Computed properties of TaW3 (P2/m)

The starting structure is that of W (Im-3m), with 1/4 of the W replaced by Ta in one ordered arrangement.

We optimised the atoms and lattice with plane-wave PBE in VASP, keeping the symmetry. For comparison we relaxed it with the machine-learned potential SevenNet-0 and r2SCAN+rVV10 (VASP).

Computing times, on virtual CPUs of a shared server
Method | k-points | One run
PBE (VASP) | 14×9×7 | 4.4 min on 1 CPU
r2SCAN+rVV10 (VASP) | 14×9×7 | 2.3 min on 4 CPUs
SevenNet-0 | n/a | under 1 s on 1 CPU
One run is the wall time to compute the 4-atom cell from scratch, at fixed geometry with those k-points, plus any analysis of its bands, orbitals and charges, which differs between methods.

The density of states is a broadened average over interpolated bands, and can be 20% or more from the value at the Fermi level itself. The Fermi velocity is from interpolated bands, which at times puts it 10 to 20% too low.

Property | PBE | SevenNet-0 | r2SCAN+rVV10
Formation energy (eV/atom) | −0.076 | −0.191 | −0.073
Volume per atom (Å³) | 16.57 | 16.63 | 16.12
Bulk modulus (GPa) | n/a | 282 | n/a
Density of states at E_F (states/eV per atom) | 0.35 | n/a | 0.32
Highest phonon at Γ (cm⁻¹) | 204 | 156 | n/a
Mean Fermi velocity (10⁵ m/s) | 7.5 | n/a | 7.9

It has no band gap in PBE.

At 0 K, PBE finds no imaginary vibration at the zone centre.

The crystal is monoclinic (P2/m). Its primitive cell in POSCAR format:
TaW3
1.0
2.7856 0 -0.0033
0 4.5398 0
-0.9348 0 5.2413
Ta W
1 3
Direct
0 0.5 0.5
0.7452 0 0.7514
0.2548 0 0.2486
0.5 0.5 0